Computed properties of ZnIn3Se3S (Pm-3m)

ZnIn3Se3S was derived from InTe (Fm-3m) by replacing Te by Se, then replacing 25% of the Se by S in an ordered pattern, then replacing 25% of the In by Zn in an ordered pattern.

Method
r2SCAN: meta-GGA DFT, gave the structure
PBEsol: plane-wave DFT, relaxed for itself
PET-OMat-S: machine-learned potential, relaxed for itself

Computing times, on virtual CPUs of a shared Intel Xeon (Granite Rapids) server
Method | k-points | One run
r2SCAN | 7×7×7 | 66 s on 1 CPU
PBEsol | 7×7×7 | 44 s on 1 CPU
PET-OMat-S | n/a | under 1 s on 1 CPU
One run is the wall time to compute the 8-atom cell from scratch, at fixed geometry with those k-points, plus any analysis of its bands, orbitals and charges, which differs between methods.

A machine-learned potential finds that this structure, once disturbed, distorts and gains at least 10 meV per atom. The formation energy's elemental references include the S8 molecule. The density of states is a broadened average over interpolated bands, and can be 20% or more from the value at the Fermi level itself.

Structure
The crystal is cubic, Pm-3m (No. 221), with a = 5.674 Å. Its sites are Zn 1a (0, 0, 0); In 3c (0, 1/2, 1/2); S 1b (1/2, 1/2, 1/2); Se 3d (0, 0, 1/2).

Properties
Method | Formation energy (eV/atom) | Volume per atom (Å³) | Bulk modulus (GPa) | Density of states within 0.4 eV of E_F (states/eV per atom)
r2SCAN | −0.530 | 22.83 | n/a | 0.32
PBEsol | −0.427 | 22.24 | 66 | 0.33
PET-OMat-S | −0.418 | 23.61 | 50 | n/a

It has no band gap in r2SCAN, and the states at the Fermi level are mainly In s and Se p.

Stability
At 0 K, r2SCAN finds a vibration that is very soft or unstable, though PBEsol finds no imaginary vibration at the zone centre.